Crystal record: MgCu2Te2 (R-3m)

This crystal was built from MgCu2Se2 (R-3m) by replacing Se by Te.

The geometry is from HSE06 (VASP, 500 eV cutoff) under symmetry constraints. Single-point runs followed with revTPSS (VASP). Values from r2SCAN (VASP) and the machine-learned potential PET-OMAD-S follow a separate relaxation.

Computing times, on virtual CPUs of a shared AMD EPYC server
Method | k-points | One run
HSE06 (VASP) | 4×4×4 | not given
r2SCAN (VASP) | 7×7×7 | not given
revTPSS (VASP) | 7×7×7 | not given
TASK (GPAW) | 7×7×7 | 7 min on 2 CPUs
HSE12s (VASP) | 4×4×4 | not given
PET-OMAD-S | n/a | under 1 s on 1 CPU
One run is the wall time to compute the 5-atom cell from scratch, at fixed geometry with those k-points, plus any analysis of its bands, orbitals and charges, which differs between methods. Semilocal runs correct the energies, forces and stresses of HSE06 (VASP) for a coarse k-mesh, and a single run's time leaves them out.

Spin-orbit coupling is left out of the properties listed below, though the crystal holds Te. The HSE06 k-mesh is coarse, which can put its gap about 0.05 eV off.

The crystal is trigonal (R-3m). Its primitive cell in POSCAR format:
MgCu2Te2
1.0
2.1393 3.7054 0
-2.1393 3.7054 0
0 -2.4702 7.0218
Mg Cu Te
1 2 2
Direct
0 0 0
0.131 0.131 0.393
0.869 0.869 0.607
0.2548 0.2548 0.7643
0.7452 0.7452 0.2357

At 0 K, PBEsol in the program VASP finds almost no stiffness against one strain, though PBEsol in the program Quantum ESPRESSO finds no imaginary vibration at the zone centre.

Property | Method and value
Band gap (eV) | HSE06 gives 1.53, r2SCAN gives 1.17, revTPSS gives 0.74
Formation energy (eV/atom) | HSE06 gives −0.517, r2SCAN gives −0.409, PET-OMAD-S gives −0.296
Volume per atom (Å³) | HSE06 gives 22.26, r2SCAN gives 22.00, PET-OMAD-S gives 21.53
Harmonic-mean hole mass (m_e) | r2SCAN gives 0.37
Highest TO phonon at Γ (cm⁻¹) | r2SCAN gives 278, PET-OMAD-S gives 275

In HSE06 the gap is nearly direct; the conduction edge is mainly Te s and Cu s.